Relaxed structures: MgO2

In MgO2, every Mg atom was replaced by Be, Ca or Sr. Each began in the structure of MgO2, and the atoms and the lattice relaxed within its symmetry.

BeO2 (Pa-3), relaxed in r2SCAN (VASP):
{"group": "Pa-3", "cell": {"a": 4.282}, "sites": [["Be", "4a", 0, 0, 0], ["O", "8c", 0.0989, 0.5989, 0.9011]]}

BeO2 (Pa-3), relaxed in LDA (Quantum ESPRESSO):
{"group": "Pa-3", "cell": {"a": 4.227}, "sites": [["Be", "4a", 0, 0, 0], ["O", "8c", 0.0989, 0.5989, 0.9011]]}

CaO2 (Pa-3), relaxed in r2SCAN (VASP):
{"group": "Pa-3", "cell": {"a": 5.428}, "sites": [["Ca", "4a", 0, 0, 0], ["O", "8c", 0.0798, 0.5798, 0.9202]]}

SrO2 (Pa-3), unstable to distortion according to a learned potential, relaxed in r2SCAN (VASP):
{"group": "Pa-3", "cell": {"a": 5.766}, "sites": [["O", "8c", 0.0754, 0.5754, 0.9246], ["Sr", "4a", 0, 0, 0]]}
